Relaxed structures: MgLa2TiO6

Shear strain was applied to MgLa2TiO6 between [010] and [100]. The strain is the decrease of the right angle between them, in hundredths of a radian. Only the atoms relaxed in the strained cells.

MgLa2TiO6 (P21/c), +0.75% shear strain between [010] and [100], relaxed in PBEsol (VASP):
{"group": "P-1", "cell": {"a": 5.524, "b": 5.574, "c": 7.821, "alpha": 90.0, "beta": 89.9, "gamma": 89.57}, "sites": [["La", "2i", 0.0075, 0.0373, 0.2494], ["La", "2i", 0.492, 0.5365, 0.2506], ["Mg", "1c", 0, 0.5, 0], ["Mg", "1f", 0.5, 0, 0.5], ["O", "2i", 0.0807, 0.5189, 0.7431], ["O", "2i", 0.205, 0.7813, 0.4564], ["O", "2i", 0.2205, 0.7944, 0.0414], ["O", "2i", 0.2801, 0.294, 0.4574], ["O", "2i", 0.2945, 0.2817, 0.0447], ["O", "2i", 0.4193, 0.0207, 0.7569], ["Ti", "1d", 0.5, 0, 0], ["Ti", "1g", 0, 0.5, 0.5]]}

MgLa2TiO6 (P21/c), +1.5% shear strain between [010] and [100], relaxed in PBEsol (VASP):
{"group": "P-1", "cell": {"a": 5.524, "b": 5.574, "c": 7.821, "alpha": 90.0, "beta": 89.9, "gamma": 89.14}, "sites": [["La", "2i", 0.0072, 0.0376, 0.2494], ["La", "2i", 0.4917, 0.5362, 0.2506], ["Mg", "1c", 0, 0.5, 0], ["Mg", "1f", 0.5, 0, 0.5], ["O", "2i", 0.0808, 0.5182, 0.7431], ["O", "2i", 0.2048, 0.7811, 0.4569], ["O", "2i", 0.2208, 0.7946, 0.0409], ["O", "2i", 0.2804, 0.2938, 0.4569], ["O", "2i", 0.2942, 0.282, 0.0452], ["O", "2i", 0.4193, 0.0215, 0.7569], ["Ti", "1d", 0.5, 0, 0], ["Ti", "1g", 0, 0.5, 0.5]]}

MgLa2TiO6 (P21/c), +2.25% shear strain between [010] and [100], relaxed in PBEsol (VASP):
{"group": "P-1", "cell": {"a": 5.524, "b": 5.574, "c": 7.821, "alpha": 90.0, "beta": 89.9, "gamma": 88.71}, "sites": [["La", "2i", 0.0069, 0.038, 0.2493], ["La", "2i", 0.4914, 0.5358, 0.2506], ["Mg", "1c", 0, 0.5, 0], ["Mg", "1f", 0.5, 0, 0.5], ["O", "2i", 0.0809, 0.5175, 0.7431], ["O", "2i", 0.2045, 0.7808, 0.4573], ["O", "2i", 0.2211, 0.7948, 0.0405], ["O", "2i", 0.2807, 0.2936, 0.4564], ["O", "2i", 0.294, 0.2822, 0.0457], ["O", "2i", 0.4192, 0.0222, 0.757], ["Ti", "1d", 0.5, 0, 0], ["Ti", "1g", 0, 0.5, 0.5]]}
